Relaxed structures: Ga4Se3S

One point defect at a time was put into Ga4Se3S: Se-on-S antisite; Ga vacancy (site 3 of 4); S-on-Se antisite (site 2 of 3). The perfect cell has 32 atoms. Its lattice was held, and the atoms relaxed.

A neutral Se-on-S antisite in Ga4Se3S (P3m1), 32-atom cell, relaxed in PBE+D3(BJ) (VASP):
{"group": "P3m1", "cell": {"a": 7.457, "c": 15.71}, "sites": [["Ga", "1a", 0, 0, 0.0819], ["Ga", "1a", 0, 0, 0.9262], ["Ga", "1b", "1/3", "2/3", 0.4204], ["Ga", "1b", "1/3", "2/3", 0.5756], ["Ga", "3d", 0.3338, 0.1669, 0.5759], ["Ga", "3d", 0.3341, 0.1671, 0.4207], ["Ga", "3d", 0.5007, 0.0014, 0.9259], ["Ga", "3d", 0.5026, 0.0053, 0.0814], ["S", "3d", 0.3337, 0.1668, 0.1472], ["Se", "1b", "1/3", "2/3", 0.1561], ["Se", "1b", "1/3", "2/3", 0.8509], ["Se", "1c", "2/3", "1/3", 0.3439], ["Se", "1c", "2/3", "1/3", 0.6527], ["Se", "3d", 0.1663, 0.3326, 0.3447], ["Se", "3d", 0.1668, 0.3335, 0.6521], ["Se", "3d", 0.3327, 0.1663, 0.8496]]}

A neutral Ga vacancy (site 3 of 4) in Ga4Se3S (P3m1), 32-atom cell, spin-polarized, relaxed in PBE+D3(BJ) (VASP):
{"group": "P3m1", "cell": {"a": 7.457, "c": 15.71}, "sites": [["Ga", "1a", 0, 0, 0.5005], ["Ga", "1c", "2/3", "1/3", 0.0853], ["Ga", "1c", "2/3", "1/3", 0.9289], ["Ga", "3d", 0.0029, 0.5014, 0.5794], ["Ga", "3d", 0.0033, 0.5017, 0.4222], ["Ga", "3d", 0.1665, 0.3331, 0.0853], ["Ga", "3d", 0.1665, 0.3331, 0.9283], ["S", "1a", 0, 0, 0.1512], ["S", "3d", 0.5002, 0.0005, 0.151], ["Se", "1a", 0, 0, 0.8515], ["Se", "1b", "1/3", "2/3", 0.3441], ["Se", "1b", "1/3", "2/3", 0.6575], ["Se", "3d", 0.2989, 0.1494, 0.3723], ["Se", "3d", 0.2991, 0.1495, 0.6298], ["Se", "3d", 0.5004, 0.0009, 0.852]]}

A neutral S-on-Se antisite (site 2 of 3) in Ga4Se3S (P3m1), 32-atom cell, relaxed in PBE+D3(BJ) (VASP):
{"group": "P3m1", "cell": {"a": 7.457, "c": 15.71}, "sites": [["Ga", "1b", "1/3", "2/3", 0.0825], ["Ga", "1b", "1/3", "2/3", 0.9265], ["Ga", "1c", "2/3", "1/3", 0.4204], ["Ga", "1c", "2/3", "1/3", 0.5757], ["Ga", "3d", 0.1641, 0.3281, 0.5763], ["Ga", "3d", 0.166, 0.3321, 0.4207], ["Ga", "3d", 0.3332, 0.1666, 0.9272], ["Ga", "3d", 0.3333, 0.1666, 0.083], ["S", "1a", 0, 0, 0.643], ["S", "1c", "2/3", "1/3", 0.1483], ["S", "3d", 0.1668, 0.3337, 0.1481], ["Se", "1a", 0, 0, 0.3435], ["Se", "1c", "2/3", "1/3", 0.8513], ["Se", "3d", 0.0005, 0.5003, 0.3447], ["Se", "3d", 0.1663, 0.3326, 0.8507], ["Se", "3d", 0.5001, 0.0002, 0.6522]]}
